Relaxed structures from a DFT study of interstitial Fe in BN (P63/mmc)

They can include metastable forms and reference structures, such as a clean host or a free molecule. Learned potentials proposed many of the starting structures, and made any amorphous part.

A periodic cell (B48FeN48, charge -1, net moment 1 μB), relaxed in r2SCAN+rVV10 with forces of up to 0.23 eV/Å left:
97
Lattice="3.7508 -6.4965 6.5286 -7.5016 0 6.5286 -5.001 -8.662 0" pbc="T T T"
B -3.747 -9.41 1.6
N -3.741 -7.965 1.621
B -2.493 -7.24 1.624
N -4.995 -5.799 1.647
N -2.495 -5.796 1.636
B -1.244 -5.072 1.633
N -1.246 -3.627 1.64
B 0.007 -2.908 1.612
N 0.005 -1.468 1.605
N -6.239 -7.96 1.726
B -4.993 -7.243 1.654
B -3.745 -5.073 1.671
B -1.252 -0.748 1.707
N -3.749 -3.634 1.755
B -2.497 -2.909 1.753
N -2.492 -1.469 1.946
N 1.282 -5.044 4.747
B -3.733 -12.285 4.813
N -2.483 -11.551 4.818
B -1.242 -7.948 4.846
N 0.008 -7.228 4.761
N -4.989 -11.556 4.884
B -4.991 -10.12 4.907
B -2.485 -10.113 4.861
N -6.242 -9.395 4.945
N -3.74 -9.392 4.889
N -1.237 -9.393 4.861
B -6.24 -7.954 4.936
B -8.741 -7.95 4.945
B -3.74 -7.949 4.905
N -7.489 -7.232 4.941
N -4.992 -7.228 4.921
N -2.495 -7.224 4.891
B -7.492 -5.789 4.914
B -4.995 -5.783 4.921
B -2.488 -5.772 4.906
N -6.244 -5.062 4.915
N -3.749 -5.06 4.918
N -1.259 -5.044 4.903
B -6.248 -3.615 4.916
B -3.745 -3.618 4.937
B -1.246 -3.621 4.904
N -4.994 -2.896 4.943
N -2.498 -2.892 4.939
B -4.993 -1.452 4.942
B -7.494 -10.116 4.955
N -8.743 -9.392 4.975
B 0.018 -5.777 5.027
Fe 0.508 -6.968 6.67
B -7.492 -11.578 8.148
N -9.994 -10.13 8.124
N -7.494 -10.133 8.139
N -4.997 -10.131 8.15
B -8.743 -9.408 8.138
N -8.745 -7.964 8.147
N -6.248 -7.964 8.148
N -7.496 -5.795 8.139
B -6.244 -5.077 8.148
N -6.245 -3.633 8.126
N -3.743 -3.635 8.144
B -4.994 -2.912 8.129
N -6.242 -12.301 8.174
N -3.747 -12.297 8.158
B -4.992 -11.575 8.158
B -2.497 -11.578 8.168
N -2.5 -10.135 8.204
B -6.245 -9.406 8.153
B -3.748 -9.41 8.185
N -3.751 -7.968 8.199
B -7.495 -7.238 8.154
B -4.999 -7.243 8.174
N -4.993 -5.799 8.153
B -3.741 -5.081 8.184
B -3.75 -13.744 8.253
B -1.255 -9.414 8.319
B -2.505 -7.25 8.313
N -2.495 -5.804 8.27
B -1.242 -5.082 8.279
N -1.275 -7.983 8.467
N 0.006 -5.798 8.476
B -0.018 -7.257 8.555
N -8.727 -13.717 11.32
N -4.962 -7.217 11.273
B -4.981 -5.778 11.27
B -7.487 -14.443 11.392
N -6.236 -13.723 11.441
B -8.737 -12.278 11.35
B -6.239 -12.281 11.414
N -7.487 -11.563 11.381
N -4.986 -11.568 11.414
B -7.478 -10.116 11.381
B -4.996 -10.119 11.396
N -6.234 -9.419 11.381
N -3.739 -9.393 11.41
B -3.74 -7.94 11.36
N -2.482 -7.223 11.417
B -6.228 -7.951 11.544

A periodic cell (B100FeN100, charge +2, net moment 4 μB), relaxed in r2SCAN+rVV10:
201
Lattice="12.5026 0 0 6.2513 10.8276 0 0 0 13.0573" pbc="T T T"
Fe 0 0 0
N 6.253 0.724 1.634
B 5.008 1.449 1.642
B 7.497 1.449 1.643
N 5.003 2.889 1.622
N 7.502 2.889 1.624
B 3.759 3.613 1.639
B 6.253 3.61 1.622
B 8.746 3.613 1.644
N 3.753 5.053 1.631
N 6.253 5.053 1.621
N 8.753 5.054 1.634
B 5.003 5.768 1.637
B 7.502 5.768 1.64
B 10.002 5.775 1.649
B 15.007 5.775 1.646
N 12.504 7.22 1.647
B 12.504 10.109 1.649
N 1.244 0.717 1.734
N 3.752 0.723 1.667
N 8.752 0.724 1.669
B 2.525 1.458 1.689
B 9.979 1.459 1.704
N 2.502 2.888 1.662
N 10.003 2.889 1.672
B 11.246 3.622 1.708
B 13.761 3.621 1.702
N 11.253 5.055 1.657
N 13.756 5.055 1.654
B 12.504 5.778 1.659
N 5.003 7.219 1.659
N 7.504 7.219 1.666
N 10.004 7.218 1.658
N 15.005 7.218 1.653
B 6.253 7.914 1.69
B 8.76 7.928 1.71
B 11.256 7.94 1.662
B 13.753 7.941 1.658
B 16.249 7.93 1.698
N 6.255 9.393 1.741
N 11.255 9.386 1.658
N 13.753 9.386 1.655
B 10.018 10.108 1.71
B 14.992 10.107 1.703
N 11.258 0.721 1.761
N 12.504 2.9 1.769
N 8.764 9.379 1.782
N 16.245 9.379 1.761
B 17.47 10.089 1.845
B 12.5 1.485 1.852
B 7.539 10.084 1.868
B 1.252 0.724 4.925
B 3.753 0.722 4.917
B 6.252 0.722 4.91
B 8.75 0.722 4.917
B 11.25 0.723 4.926
N 2.5 1.444 4.911
N 5.001 1.444 4.904
N 7.502 1.444 4.905
N 10.002 1.444 4.913
N 12.503 1.444 4.91
B 2.502 2.89 4.916
B 5.002 2.888 4.906
B 7.502 2.888 4.906
B 10.002 2.889 4.918
B 12.503 2.892 4.923
N 3.751 3.609 4.904
N 6.252 3.609 4.898
N 8.752 3.609 4.905
N 11.253 3.61 4.916
N 13.753 3.61 4.915
B 3.751 5.053 4.909
B 6.252 5.053 4.905
B 8.753 5.053 4.91
B 11.253 5.055 4.916
B 13.753 5.055 4.915
N 5.001 5.775 4.903
N 7.502 5.775 4.904
N 10.003 5.775 4.909
N 12.503 5.775 4.909
N 15.003 5.775 4.907
B 5 7.217 4.916
B 7.503 7.217 4.917
B 10.004 7.218 4.916
B 12.503 7.219 4.912
B 15.002 7.218 4.914
N 6.252 7.941 4.911
N 8.752 7.94 4.915
N 11.253 7.94 4.91
N 13.753 7.94 4.909
N 16.253 7.94 4.913
B 6.251 9.382 4.925
B 8.756 9.382 4.922
B 11.254 9.383 4.916
B 13.752 9.383 4.915
B 16.25 9.382 4.922
N 7.502 10.106 4.907
N 10.003 10.106 4.915
N 12.503 10.106 4.908
N 15.003 10.106 4.915
N 17.504 10.106 4.911
N 1.25 0.722 8.147
N 3.751 0.722 8.143
N 6.251 0.722 8.149
N 8.751 0.722 8.142
B 2.504 1.446 8.135
B 5.002 1.444 8.143
B 7.5 1.444 8.142
B 9.998 1.446 8.135
B 12.503 1.446 8.132
N 2.501 2.887 8.144
N 5.001 2.887 8.149
N 7.501 2.887 8.148
N 10.001 2.887 8.142
N 12.502 2.887 8.146
B 3.752 3.61 8.144
B 6.251 3.609 8.145
B 8.75 3.61 8.142
B 11.251 3.611 8.141
B 13.754 3.611 8.142
N 6.251 5.052 8.148
N 8.751 5.053 8.149
B 5.001 5.773 8.143
B 7.501 5.773 8.142
B 10.001 5.774 8.147
B 15.003 5.774 8.149
N 5.001 7.218 8.143
N 7.501 7.218 8.142
B 6.251 7.936 8.135
B 8.752 7.938 8.139
B 16.252 7.938 8.141
N 6.251 9.384 8.147
N 8.751 9.384 8.144
N 16.253 9.384 8.146
B 7.503 10.104 8.131
B 10.004 10.106 8.14
B 12.502 10.106 8.148
B 15 10.106 8.141
B 17.501 10.104 8.132
N 11.252 0.722 8.15
N 3.751 5.053 8.15
N 11.252 5.052 8.153
N 13.753 5.053 8.154
B 12.502 5.775 8.152
N 10.001 7.218 8.152
N 12.502 7.218 8.159
N 15.003 7.218 8.154
B 11.252 7.94 8.151
B 13.752 7.94 8.152
N 11.252 9.384 8.153
N 13.753 9.384 8.153
B 1.284 0.738 11.212
B 11.214 0.743 11.189
B 6.253 9.342 11.205
B 8.736 0.72 11.347
N 2.508 1.448 11.297
N 9.99 1.449 11.275
N 12.498 1.434 11.317
B 9.994 2.899 11.347
N 6.249 7.927 11.288
N 7.495 10.107 11.297
N 17.51 10.111 11.323
B 3.761 0.72 11.355
B 6.249 0.718 11.408
N 5 1.442 11.402
N 7.498 1.442 11.399
B 2.504 2.897 11.36
B 5 2.887 11.399
B 7.498 2.887 11.396
B 12.5 2.914 11.368
N 3.749 3.609 11.405
N 6.249 3.608 11.41
N 8.749 3.609 11.399
N 11.25 3.609 11.391
N 13.75 3.608 11.399
B 6.249 5.05 11.398
B 3.747 5.053 11.412
B 8.752 5.053 11.408
B 11.251 5.06 11.417
B 13.75 5.059 11.42
N 4.998 5.773 11.403
N 7.501 5.772 11.401
N 10.001 5.774 11.424
N 12.501 5.774 11.437
N 15 5.774 11.426
B 4.992 7.206 11.356
B 7.507 7.206 11.35
B 10.007 7.214 11.414
B 12.501 7.218 11.435
B 14.995 7.215 11.419
N 8.751 7.938 11.386
N 11.251 7.939 11.433
N 13.75 7.939 11.435
N 16.251 7.94 11.396
B 8.774 9.369 11.354
B 11.257 9.378 11.414
B 13.745 9.378 11.416
B 16.228 9.37 11.369
N 10.001 10.104 11.388
N 12.501 10.104 11.423
N 15.001 10.104 11.39

A periodic cell (B100FeN100, net moment 2 μB), relaxed in r2SCAN+rVV10:
201
Lattice="12.5026 0 0 6.2513 10.8276 0 0 0 13.0573" pbc="T T T"
Fe 0 0 0
N 3.752 0.722 1.649
N 6.252 0.721 1.631
N 8.752 0.721 1.65
B 5.003 1.443 1.633
B 7.501 1.443 1.633
N 2.501 2.887 1.649
N 5.002 2.887 1.63
N 7.503 2.887 1.63
N 10.004 2.887 1.649
B 3.751 3.61 1.633
B 6.252 3.609 1.629
B 8.753 3.61 1.633
N 3.751 5.053 1.631
N 6.252 5.053 1.63
N 8.754 5.053 1.63
N 11.253 5.056 1.64
N 13.754 5.055 1.64
B 5.001 5.774 1.634
B 7.503 5.774 1.633
B 10.004 5.775 1.635
B 12.504 5.776 1.639
B 15.002 5.775 1.635
N 7.502 7.218 1.65
N 10.005 7.217 1.64
N 12.504 7.218 1.636
N 15.002 7.217 1.641
B 11.254 7.939 1.639
B 13.753 7.939 1.639
N 11.255 9.383 1.64
N 13.751 9.383 1.64
B 12.503 10.104 1.635
B 2.507 1.446 1.68
B 9.997 1.446 1.68
B 12.503 1.463 1.717
N 12.503 2.904 1.69
B 11.254 3.615 1.66
B 13.753 3.614 1.66
N 5.002 7.218 1.65
B 6.252 7.934 1.681
B 8.757 7.938 1.66
B 16.249 7.938 1.661
N 8.767 9.376 1.69
N 16.24 9.376 1.691
B 7.519 10.096 1.717
B 10.007 10.102 1.66
B 15 10.102 1.661
B 17.488 10.096 1.717
N 1.253 0.723 1.76
N 11.251 0.723 1.761
N 6.252 9.382 1.761
B 1.25 0.722 4.917
B 3.751 0.722 4.908
B 6.252 0.722 4.902
B 8.752 0.722 4.908
B 11.253 0.722 4.917
N 2.501 1.444 4.911
N 5.001 1.444 4.902
N 7.502 1.444 4.903
N 10.002 1.444 4.911
N 12.503 1.444 4.92
B 2.501 2.887 4.908
B 5.001 2.887 4.902
B 7.502 2.887 4.902
B 10.002 2.887 4.908
B 12.503 2.887 4.912
N 3.751 3.609 4.902
N 6.251 3.609 4.9
N 8.752 3.609 4.902
N 11.252 3.609 4.908
N 13.753 3.609 4.908
B 3.751 5.053 4.902
B 6.252 5.053 4.902
B 8.752 5.053 4.902
B 11.253 5.053 4.903
B 13.753 5.053 4.903
N 5.001 5.775 4.903
N 7.502 5.775 4.902
N 10.002 5.775 4.902
N 12.503 5.774 4.901
N 15.003 5.775 4.902
B 5.001 7.218 4.908
B 7.502 7.218 4.908
B 10.002 7.218 4.903
B 12.503 7.218 4.901
B 15.003 7.218 4.904
N 6.251 7.94 4.911
N 8.752 7.94 4.908
N 11.252 7.94 4.902
N 13.753 7.94 4.902
N 16.254 7.94 4.908
B 6.252 9.384 4.917
B 8.752 9.384 4.912
B 11.252 9.384 4.903
B 13.753 9.384 4.904
B 16.254 9.384 4.912
N 7.502 10.106 4.92
N 10.002 10.106 4.908
N 12.503 10.106 4.902
N 15.003 10.106 4.908
N 17.504 10.106 4.92
N 1.25 0.722 8.137
N 3.751 0.722 8.149
N 8.752 0.722 8.149
N 11.252 0.722 8.137
B 2.5 1.443 8.145
B 10.002 1.443 8.145
B 12.502 1.443 8.14
N 2.5 2.887 8.149
N 10.002 2.887 8.149
N 12.502 2.887 8.146
B 11.252 3.609 8.149
B 13.753 3.609 8.149
N 5.001 7.218 8.149
N 7.502 7.218 8.149
B 6.251 7.941 8.145
B 8.752 7.94 8.149
B 16.253 7.94 8.149
N 6.251 9.384 8.137
N 8.752 9.384 8.146
N 16.253 9.384 8.146
B 7.501 10.106 8.14
B 10.002 10.106 8.149
B 15.003 10.106 8.149
B 17.504 10.106 8.14
N 6.251 0.722 8.155
B 5.001 1.444 8.153
B 7.501 1.444 8.154
N 5.001 2.887 8.155
N 7.502 2.887 8.155
B 3.75 3.609 8.153
B 6.251 3.609 8.156
B 8.752 3.609 8.154
N 3.751 5.053 8.155
N 6.251 5.053 8.155
N 8.752 5.053 8.155
N 11.252 5.053 8.154
N 13.753 5.053 8.154
B 5.001 5.775 8.154
B 7.501 5.775 8.154
B 10.002 5.775 8.155
B 12.502 5.775 8.155
B 15.003 5.775 8.155
N 10.002 7.218 8.154
N 12.503 7.218 8.157
N 15.003 7.218 8.155
B 11.252 7.94 8.155
B 13.753 7.94 8.155
N 11.252 9.384 8.154
N 13.753 9.384 8.154
B 12.502 10.106 8.155
B 1.266 0.732 11.34
B 11.235 0.732 11.34
N 12.502 1.445 11.296
B 6.25 9.365 11.34
N 7.502 10.105 11.296
N 17.501 10.105 11.296
B 3.755 0.725 11.396
B 6.251 0.723 11.422
B 8.747 0.725 11.397
N 5.003 1.445 11.417
N 7.499 1.444 11.417
N 2.514 1.452 11.366
N 9.987 1.452 11.366
B 2.505 2.889 11.396
B 5.002 2.888 11.418
B 7.499 2.888 11.418
B 9.997 2.89 11.397
B 12.502 2.893 11.377
N 3.752 3.611 11.417
N 6.25 3.609 11.421
N 8.749 3.611 11.417
N 11.252 3.609 11.407
N 13.752 3.609 11.407
B 3.752 5.052 11.422
B 6.25 5.051 11.418
B 8.75 5.052 11.422
B 11.251 5.053 11.424
B 13.753 5.053 11.424
N 5 5.773 11.417
N 7.501 5.771 11.417
N 10.001 5.774 11.427
N 12.502 5.774 11.427
N 15.003 5.774 11.427
B 5.001 7.213 11.398
B 7.5 7.213 11.397
B 10.001 7.217 11.424
B 12.501 7.218 11.428
B 15.003 7.217 11.424
N 6.251 7.924 11.367
N 8.751 7.94 11.408
N 11.251 7.941 11.427
N 13.753 7.94 11.427
N 16.253 7.94 11.408
B 8.757 9.381 11.377
B 11.252 9.385 11.424
B 13.752 9.384 11.424
B 16.248 9.381 11.377
N 10.001 10.106 11.407
N 12.502 10.107 11.426
N 15.003 10.105 11.408

A periodic cell (B100FeN100, charge -2), relaxed in r2SCAN+rVV10:
201
Lattice="12.5026 0 0 6.2513 10.8276 0 0 0 13.0573" pbc="T T T"
Fe 18.153 10.492 0.053
N 12.504 2.89 1.541
N 3.758 0.724 1.597
N 6.255 0.722 1.639
B 2.499 1.442 1.61
B 5.005 1.444 1.608
B 12.492 1.426 1.588
N 2.506 2.892 1.59
N 5.008 2.891 1.615
N 7.508 2.888 1.619
N 10.006 2.883 1.602
B 3.753 3.613 1.606
B 6.259 3.613 1.611
B 8.761 3.607 1.596
B 11.259 3.604 1.564
B 13.749 3.604 1.563
N 3.753 5.056 1.639
N 6.255 5.058 1.622
N 8.755 5.055 1.587
N 11.254 5.053 1.577
N 13.751 5.051 1.593
B 7.505 5.783 1.601
B 10.006 5.776 1.578
B 12.502 5.773 1.591
B 14.999 5.771 1.644
N 7.5 7.223 1.615
N 10.003 7.219 1.584
N 12.498 7.216 1.625
B 8.751 7.947 1.579
B 11.251 7.941 1.596
N 8.755 9.382 1.561
N 11.25 9.383 1.6
B 7.484 10.105 1.609
B 9.996 10.105 1.575
B 12.497 10.104 1.648
N 1.264 0.729 1.675
N 8.751 0.714 1.746
B 7.512 1.438 1.657
B 10.011 1.432 1.699
B 5.002 5.787 1.661
N 14.988 7.206 1.733
B 13.745 7.936 1.694
B 6.246 7.954 1.709
N 13.735 9.378 1.732
N 4.994 7.222 1.752
B 16.232 7.936 1.838
B 14.988 10.09 1.835
B 17.442 10.07 1.785
N 11.253 0.721 1.854
N 6.251 9.385 1.857
N 16.193 9.349 2.016
B 1.242 0.721 4.887
B 3.742 0.722 4.88
B 6.244 0.722 4.901
B 8.745 0.721 4.928
B 11.246 0.72 4.911
N 2.494 1.444 4.885
N 4.994 1.444 4.889
N 7.493 1.444 4.913
N 9.993 1.444 4.92
N 12.495 1.443 4.902
B 2.493 2.885 4.882
B 4.994 2.887 4.89
B 7.494 2.887 4.896
B 9.995 2.885 4.892
B 12.495 2.884 4.881
N 3.744 3.608 4.893
N 6.244 3.609 4.896
N 8.744 3.609 4.891
N 11.245 3.608 4.88
N 13.746 3.608 4.881
B 3.745 5.052 4.906
B 6.244 5.052 4.901
B 8.744 5.052 4.882
B 11.245 5.051 4.873
B 13.746 5.051 4.886
N 4.994 5.773 4.922
N 7.494 5.774 4.895
N 9.994 5.774 4.875
N 12.496 5.773 4.881
N 14.996 5.773 4.911
B 4.994 7.219 4.936
B 7.492 7.219 4.898
B 9.993 7.218 4.874
B 12.496 7.218 4.889
B 14.998 7.218 4.931
N 6.244 7.939 4.928
N 8.744 7.939 4.884
N 11.245 7.939 4.879
N 13.746 7.94 4.92
B 6.243 9.385 4.915
B 8.742 9.385 4.884
B 11.244 9.384 4.884
B 13.747 9.385 4.924
B 16.248 9.384 4.946
N 7.494 10.105 4.905
N 9.994 10.105 4.88
N 12.494 10.106 4.904
N 16.246 7.938 4.964
N 14.995 10.106 4.959
N 17.496 10.105 4.951
N 1.25 0.723 8.116
N 3.75 0.722 8.12
B 2.497 1.443 8.123
B 4.999 1.443 8.143
B 12.5 1.443 8.15
N 2.499 2.889 8.12
N 5 2.888 8.144
N 10.001 2.889 8.144
N 12.501 2.891 8.114
B 3.748 3.61 8.144
B 11.252 3.609 8.135
B 13.75 3.61 8.127
N 8.751 5.054 8.143
N 11.252 5.055 8.129
N 13.752 5.055 8.136
B 10.002 5.776 8.141
B 12.501 5.776 8.143
N 7.501 7.219 8.149
N 10.002 7.219 8.132
N 12.502 7.219 8.148
B 8.751 7.942 8.139
B 11.251 7.941 8.143
N 8.753 9.383 8.117
N 11.252 9.384 8.136
B 10 10.105 8.129
N 6.25 0.722 8.153
N 8.751 0.722 8.172
N 11.251 0.723 8.154
B 7.502 1.443 8.167
B 10.004 1.443 8.172
N 7.5 2.888 8.155
B 6.25 3.61 8.158
B 8.752 3.609 8.155
N 3.749 5.054 8.156
N 6.25 5.054 8.158
B 5 5.778 8.171
B 7.501 5.777 8.158
B 15.001 5.777 8.161
N 4.999 7.219 8.176
N 15.001 7.219 8.174
B 6.25 7.944 8.176
B 13.752 7.941 8.171
B 16.253 7.943 8.191
N 6.25 9.384 8.157
N 13.752 9.384 8.173
N 16.252 9.385 8.191
B 7.499 10.106 8.152
B 12.502 10.105 8.159
B 15.004 10.106 8.188
B 17.504 10.108 8.189
N 12.526 1.471 11.149
B 1.258 0.728 11.19
N 7.536 10.115 11.16
B 3.753 0.724 11.328
N 2.515 1.454 11.262
B 2.502 2.891 11.325
B 12.511 2.885 11.26
N 11.251 3.613 11.338
N 13.76 3.622 11.31
B 8.752 9.395 11.272
N 10.015 10.108 11.318
N 17.51 10.111 11.288
B 6.251 0.724 11.426
N 5.001 1.446 11.392
N 7.493 1.448 11.426
N 9.982 1.464 11.401
B 4.997 2.887 11.401
B 7.495 2.888 11.408
B 9.994 2.883 11.371
N 3.751 3.611 11.39
N 6.244 3.607 11.409
N 8.74 3.613 11.383
B 11.249 5.048 11.378
B 3.751 5.055 11.427
B 6.246 5.051 11.412
B 8.744 5.051 11.386
B 13.756 5.058 11.388
N 4.998 5.768 11.433
N 7.497 5.766 11.39
N 9.998 5.774 11.388
N 12.501 5.778 11.395
N 15.005 5.78 11.44
B 7.492 7.217 11.383
B 9.995 7.221 11.384
B 12.507 7.222 11.432
N 6.258 7.917 11.416
N 8.754 7.94 11.35
N 11.253 7.94 11.4
B 11.257 9.387 11.393
N 12.506 10.108 11.44
B 8.758 0.733 11.456
B 11.276 0.743 11.519
B 5.012 7.221 11.466
B 15.018 7.229 11.498
N 13.756 7.944 11.485
N 16.261 7.94 11.539
B 6.278 9.399 11.524
B 13.767 9.394 11.495
N 15.005 10.115 11.532
B 16.287 9.406 11.572

A periodic cell (B100FeN100, charge -1, net moment 1 μB), relaxed in r2SCAN+rVV10:
201
Lattice="12.5026 0 0 6.2513 10.8276 0 0 0 13.0573" pbc="T T T"
B 7.509 1.44 1.642
N 7.505 2.887 1.625
N 10.004 2.889 1.636
B 6.254 3.611 1.632
B 8.754 3.609 1.616
N 6.251 5.056 1.622
N 8.752 5.054 1.608
N 11.251 5.054 1.627
B 5.001 5.784 1.638
B 7.501 5.777 1.611
B 10.001 5.775 1.611
B 12.5 5.774 1.642
N 7.502 7.22 1.624
N 10.001 7.218 1.62
N 12.496 7.215 1.646
B 8.752 7.944 1.639
B 11.249 7.939 1.637
B 17.467 10.087 1.581
N 3.76 0.724 1.727
N 6.255 0.721 1.655
N 8.755 0.718 1.666
B 5.005 1.444 1.678
B 10.009 1.443 1.669
N 2.507 2.895 1.732
N 5.005 2.89 1.668
N 12.506 2.894 1.711
B 3.753 3.613 1.68
B 11.255 3.609 1.651
B 13.755 3.611 1.7
N 3.752 5.057 1.656
N 13.75 5.053 1.661
B 14.999 5.774 1.664
N 4.999 7.225 1.659
N 14.991 7.21 1.688
B 6.253 7.948 1.656
B 13.745 7.936 1.674
B 16.238 7.94 1.715
N 8.759 9.384 1.696
N 11.25 9.382 1.655
N 13.739 9.378 1.689
B 10.004 10.107 1.691
B 12.499 10.104 1.662
B 14.995 10.093 1.717
N 11.262 0.733 1.763
B 2.507 1.448 1.794
B 12.51 1.446 1.778
N 6.264 9.389 1.751
N 16.215 9.362 1.782
B 7.506 10.112 1.764
N 1.273 0.736 1.899
B 1.251 0.722 4.924
B 3.751 0.723 4.932
B 6.252 0.723 4.916
B 8.752 0.722 4.91
B 11.253 0.721 4.908
N 2.502 1.445 4.946
N 5.002 1.444 4.928
N 7.501 1.444 4.912
N 10.001 1.444 4.91
N 12.503 1.444 4.925
B 2.501 2.887 4.933
B 5.001 2.888 4.92
B 7.502 2.887 4.904
B 10.002 2.886 4.905
B 12.503 2.886 4.918
N 3.752 3.61 4.928
N 6.252 3.609 4.909
N 8.751 3.609 4.901
N 11.252 3.609 4.91
N 13.753 3.609 4.926
B 3.751 5.053 4.916
B 6.251 5.053 4.903
B 8.751 5.053 4.897
B 11.252 5.052 4.903
B 13.753 5.052 4.915
N 5.001 5.774 4.91
N 7.501 5.775 4.899
N 10.002 5.775 4.898
N 12.502 5.774 4.907
N 15.003 5.774 4.916
B 5.001 7.219 4.908
B 7.5 7.219 4.901
B 10.001 7.219 4.901
B 12.503 7.219 4.905
B 15.004 7.219 4.912
N 6.251 7.94 4.907
N 8.751 7.94 4.906
N 11.252 7.94 4.906
N 13.752 7.94 4.912
N 16.253 7.94 4.917
B 6.25 9.385 4.906
B 8.751 9.385 4.915
B 11.252 9.385 4.913
B 13.754 9.385 4.912
B 16.255 9.385 4.907
N 7.502 10.106 4.923
N 10.002 10.106 4.924
N 12.502 10.106 4.916
N 15.002 10.106 4.918
N 17.503 10.106 4.916
N 1.25 0.722 8.138
N 8.752 0.722 8.142
N 11.252 0.723 8.12
B 10.003 1.443 8.14
B 12.501 1.443 8.141
N 10.002 2.888 8.139
N 12.502 2.888 8.145
B 11.252 3.609 8.148
N 8.752 5.053 8.149
B 7.502 5.776 8.149
N 5 7.219 8.137
N 7.502 7.218 8.135
B 6.251 7.942 8.136
B 8.751 7.941 8.145
B 16.253 7.941 8.145
N 6.252 9.384 8.117
N 8.752 9.383 8.142
N 16.253 9.384 8.134
B 7.5 10.106 8.139
B 15.004 10.105 8.147
B 17.504 10.106 8.133
N 3.75 0.722 8.164
N 6.251 0.722 8.164
B 2.498 1.443 8.159
B 5 1.443 8.169
B 7.502 1.443 8.158
N 2.5 2.888 8.164
N 5.001 2.887 8.169
N 7.502 2.888 8.156
B 3.75 3.609 8.169
B 6.251 3.609 8.164
B 8.752 3.609 8.152
B 13.752 3.609 8.161
N 3.75 5.053 8.162
N 6.251 5.053 8.154
N 11.252 5.054 8.153
N 13.752 5.053 8.163
B 5.001 5.776 8.155
B 10.002 5.775 8.153
B 12.502 5.775 8.162
B 15.002 5.775 8.163
N 10.002 7.218 8.151
N 12.502 7.218 8.162
N 15.002 7.218 8.155
B 11.252 7.94 8.161
B 13.753 7.94 8.16
N 11.252 9.384 8.162
N 13.752 9.384 8.155
B 10.001 10.105 8.159
B 12.503 10.105 8.164
N 17.496 10.102 11.124
B 11.23 0.727 11.342
N 9.972 1.464 11.303
N 12.509 1.454 11.282
N 6.253 7.903 11.283
B 6.245 9.361 11.328
B 16.258 9.387 11.343
N 7.513 10.108 11.271
B 1.257 0.726 11.356
B 3.751 0.724 11.444
B 6.248 0.724 11.444
B 8.745 0.731 11.367
N 2.51 1.45 11.43
N 7.491 1.448 11.411
B 2.502 2.888 11.446
B 7.496 2.889 11.414
B 9.992 2.889 11.365
B 12.504 2.889 11.379
N 6.246 3.607 11.43
N 8.743 3.614 11.399
N 11.251 3.612 11.392
N 13.754 3.613 11.435
B 6.249 5.049 11.409
B 3.75 5.051 11.442
B 8.749 5.052 11.408
B 11.252 5.052 11.424
B 13.754 5.055 11.45
N 4.998 5.764 11.404
N 7.501 5.766 11.393
N 10.002 5.775 11.419
N 12.503 5.777 11.443
B 5.005 7.208 11.356
B 7.497 7.209 11.352
B 10 7.22 11.42
B 15.009 7.222 11.439
N 8.753 7.939 11.382
N 11.253 7.941 11.441
N 16.256 7.938 11.389
B 8.753 9.386 11.37
B 11.254 9.386 11.448
B 13.758 9.389 11.441
N 10.005 10.107 11.431
N 15.002 10.111 11.395
N 5 1.445 11.456
B 4.999 2.888 11.45
N 3.75 3.609 11.456
N 15.004 5.776 11.451
B 12.505 7.221 11.451
N 13.755 7.942 11.453
N 12.503 10.107 11.452
Fe 18.357 10.58 12.919
